Relaxed structures: Y2Sc2InN5

In Y2Sc2InN5, one N atom in 15 (next to 2 In, 1 Sc and 3 Y) was replaced by C or O. All runs used one cell of 30 atoms, in which the atoms and the lattice relaxed.

C substituting for N (next to 2 In, 1 Sc and 3 Y) in Y2Sc2InN5 (C2/m), 1 in 15, spin-polarized, relaxed in PBE:
30
Lattice="5.4676 -5.0164 0.029 5.4676 5.0164 0.029 -3.9387 0 7.2204" pbc="T T T"
In 5.491 -1.668 0.039
In 5.491 1.668 0.039
N 4.033 -3.336 0.796
N 3.979 0 0.834
N 4.033 3.336 0.796
Y 2.488 -1.674 1.497
Y 2.488 1.674 1.497
Y 7.965 0 1.554
N 0.977 0 2.308
N 6.445 -1.674 2.376
N 6.445 1.674 2.376
Sc 5.013 -3.332 2.947
Sc 5.013 3.332 2.947
Sc 5.001 0 2.956
N 3.496 -1.678 3.63
N -1.966 0 3.616
N 3.496 1.678 3.63
Sc 1.991 -3.349 4.331
Sc 1.983 0 4.3
Sc 1.991 3.349 4.331
N 0.536 -1.685 4.909
N 0.536 1.685 4.909
N 6.018 0 4.967
Y -0.943 0 5.749
Y 4.507 -1.686 5.771
Y 4.507 1.686 5.771
N 2.989 -3.373 6.468
C 2.93 0 6.492
N 2.989 3.373 6.468
In 6.995 0 7.26

O substituting for N (next to 2 In, 1 Sc and 3 Y) in Y2Sc2InN5 (C2/m), 1 in 15, relaxed in PBE:
30
Lattice="5.4776 -5.0047 0.0028 5.4776 5.0047 0.0028 -3.9802 0 7.1657" pbc="T T T"
In 5.425 -1.73 0.046
In 5.425 1.73 0.046
N 4.068 0 0.744
N 4.004 -3.355 0.776
N 4.004 3.355 0.776
Y 2.469 -1.672 1.478
Y 7.959 0 1.503
Y 2.469 1.672 1.478
N 6.44 -1.669 2.252
N 0.974 0 2.287
N 6.44 1.669 2.252
Sc 4.99 -3.341 2.897
Sc 5.003 0 2.898
Sc 4.99 3.341 2.897
N 3.487 -1.665 3.589
N 8.958 0 3.587
N 3.487 1.665 3.589
Sc 1.966 0 4.233
Sc 1.986 -3.328 4.276
Sc 1.986 3.328 4.276
N 0.545 -1.659 4.914
N 6.005 0 4.899
N 0.545 1.659 4.914
Y 4.519 -1.679 5.675
Y -0.973 0 5.688
Y 4.519 1.679 5.675
N 2.946 -3.309 6.406
O 3.018 0 6.374
N 2.946 3.309 6.406
In 6.973 0 7.161
